Magnetic moments of Mg2Fe2SnSb (Pnma)

The starting structure is that of AuTlSb (Pna21), with Au replaced by Fe, the Sb on one of its sites replaced by Sn, and Tl replaced by Mg.

VASP relaxed the atoms and the lattice in PBE, with PBE PAW potentials (Mg, Fe_pv, Sn_d, Sb), a 520 eV cutoff, Gaussian smearing of 0.1 eV and 4×2×6 k-points along the computed cell's own vectors. The spins are collinear and spin–orbit coupling is left out, so no moment has an orbital part. An atom's moment is the part within a sphere round it, so the atoms' moments needn't add up to the cell's. In a test, such moments on V to Ni lay typically 0.2 to 0.4 μB from measured ordered moments. In a test, a search of spin orders like the one below ended with antiparallel spins for three in four known antiferromagnets, and with parallel ones for seven in eight ferromagnets.

Computing times, on virtual CPUs of a shared Intel Xeon server
Method | k-points | Work | Runs | Total CPU time
PBE (VASP) | 4×2×6 | 1 cell of 24 atoms, relaxed | 6 | 6.5 h
A total includes any relaxation, mostly from another method's geometry, and further runs for band edges, spin states, other properties or references, whose cells and meshes can differ.

A machine-learned potential finds that the relaxed structure, once disturbed, distorts and gains about 10 meV per atom or more. The atoms moved far, or the cell changed much in shape, as it relaxed. So its bonds may not be those of the starting structure. The PBE formation energy is against the pure elements, each relaxed by the same method, and has no fitted corrections. In a test on known compounds, such values lay typically 0.05 eV per atom from measured enthalpies, and over 0.18 in one case of ten.

Net spin moment of the 24-atom cell: PBE gives 16.93 μB
Formation energy: PBE gives 0.022 eV/atom
Volume: PBE gives 19.01 Å³ per atom

In PBE the state given has parallel spins, and no gap or one of under 0.1 eV. Its spins started with sizes of 3 μB on Fe. The crystal was first relaxed from a start with parallel spins, and two other patterns of signs were then tried at that geometry. The first state is the one given. The nearest other had antiparallel spins that cancel, and lay 6 meV per atom of Fe above it. So small a difference leaves the true order open. The relaxation kept the symmetry of the atoms and their starting spins. Any distortions of under 0.02 Å were then averaged out. The crystal started in the space group Pna21 and ended in Pnma.

As the formation energy is positive, the crystal is unstable against its elements in this method.

The crystal is orthorhombic, Pnma (No. 62), with a = 6.722 Å, b = 4.456 Å, c = 15.234 Å. These and the sites are of the conventional cell, and the computed one has 24 atoms.

Element | Site | Position | Spin moment in PBE (μB)
Mg | 4c | 0.1651, 3/4, 0.0507 | −0.02
Mg | 4c | 0.0223, 1/4, 0.7520 | −0.01
Fe | 4c | 0.0175, 1/4, 0.4426 | 2.36
Fe | 4c | 0.3511, 1/4, 0.3574 | 2.02
Sn | 4c | 0.2134, 3/4, 0.4175 | −0.07
Sb | 4c | 0.2349, 1/4, 0.1831 | −0.02